Relaxed structures: MgTa2O6

In MgTa2O6, one Ta atom in 8 was replaced by Ti, Nb or Mo. All runs used one cell of 36 atoms, in which the atoms and the lattice relaxed.

Ti substituting for Ta in MgTa2O6 (P42/mnm), 1 in 8, relaxed in PBE (VASP):
36
Lattice="-4.7693 4.7693 0 -4.7594 -4.7594 0 4.7643 -0.005 9.2374" pbc="T T T"
O -3.283 -3.283 0.001
O -1.476 -1.476 0.001
Mg -4.764 0.005 0.006
Ta -2.385 2.385 1.46
Ta -2.38 -2.38 1.559
O -3.792 -0.967 1.623
O -5.736 0.977 1.623
O -0.964 0.964 1.626
O -3.805 3.805 1.626
O -3.343 -3.343 3.006
O -6.176 -1.407 2.976
O -1.416 -1.416 3.006
O -3.353 1.417 2.976
Ta -4.764 0.005 3.099
Ta 0 0 3.068
O -3.859 -0.901 4.621
O 0.904 -0.904 4.621
O -5.67 0.911 4.621
O -0.904 0.904 4.621
Mg -2.385 2.385 4.579
Mg -2.38 -2.38 4.675
Ta -4.764 0.005 6.22
Ta 0 0 6.178
O -3.342 1.427 6.234
O -1.427 3.342 6.234
O -1.413 -1.413 6.275
O 1.413 1.413 6.275
O -0.967 -3.792 7.602
O -3.792 -0.967 7.602
O 0.972 -0.972 7.618
O -0.972 0.972 7.618
Ti -2.38 -2.38 7.669
Ta -2.385 2.385 7.685
O -1.478 -1.478 9.219
Mg -4.764 0.005 9.232
O 1.478 1.478 9.219

Nb substituting for Ta in MgTa2O6 (P42/mnm), 1 in 8, relaxed in PBE (VASP):
36
Lattice="-4.7735 4.7735 0 -4.7737 -4.7737 0 4.7736 0.0001 9.2489" pbc="T T T"
O -3.29 -3.29 0
O -1.484 -1.484 0
Mg -4.774 0 0
Mg 0 0 0
Ta -2.387 2.387 1.548
Ta -2.387 -2.387 1.554
O -3.807 -0.967 1.626
O -5.74 0.967 1.626
O -0.966 0.966 1.628
O -3.807 3.807 1.628
O -3.354 -3.354 2.997
O -6.194 -1.42 2.995
O -1.42 -1.42 2.997
O -3.354 1.42 2.995
Ta -4.774 0 3.071
Ta 0 0 3.07
Mg -2.387 -2.387 4.627
O -3.87 -0.903 4.624
O 0.902 -0.902 4.626
O -5.677 0.903 4.624
O -0.902 0.902 4.626
Mg -2.387 2.387 4.622
Ta -4.774 0 6.18
Ta 0 0 6.18
O -1.421 -1.421 6.258
O -3.353 1.42 6.253
O 1.421 1.421 6.258
O -1.42 3.353 6.253
O -0.967 -3.806 7.619
O -3.806 -0.967 7.619
O 0.966 -0.966 7.622
O -0.966 0.966 7.622
Nb -2.387 -2.387 7.693
Ta -2.387 2.387 7.695
O -1.486 -1.486 9.247
O 1.486 1.486 9.247

Mo substituting for Ta in MgTa2O6 (P42/mnm), 1 in 8, spin-polarized, relaxed in PBE (VASP):
36
Lattice="-4.7571 4.7571 0 -4.7587 -4.7587 0 4.7579 0.0008 9.2693" pbc="T T T"
O -3.283 -3.283 0.005
O -6.228 -1.471 0.011
O -1.476 -1.476 0.005
Mg 0 0 0.009
O -3.288 1.469 0.011
Ta -2.379 2.379 1.53
Ta -2.379 -2.379 1.57
O -3.796 -0.963 1.625
O -5.72 0.961 1.625
O -0.962 0.962 1.629
O -3.796 3.796 1.629
O -3.34 -3.34 3.008
O -6.171 -1.414 3.007
O -1.419 -1.419 3.008
O -3.345 1.412 3.007
Ta -4.758 -0.001 3.055
Ta 0 0 3.082
O -3.859 -0.899 4.643
O 0.904 -0.904 4.627
O -5.656 0.898 4.643
O -0.904 0.904 4.627
Mg -2.379 2.379 4.626
Mg -2.379 -2.379 4.669
Ta -4.758 -0.001 6.156
Ta 0 0 6.187
O -1.417 -1.417 6.254
O -3.351 1.406 6.283
O 1.417 1.417 6.254
O -1.406 3.351 6.283
O -1.001 -3.758 7.641
O -3.758 -1.001 7.641
O 0.967 -0.967 7.631
O -0.967 0.967 7.631
Mo -2.379 -2.379 7.72
Ta -2.379 2.379 7.73
Mg 0 0 9.246
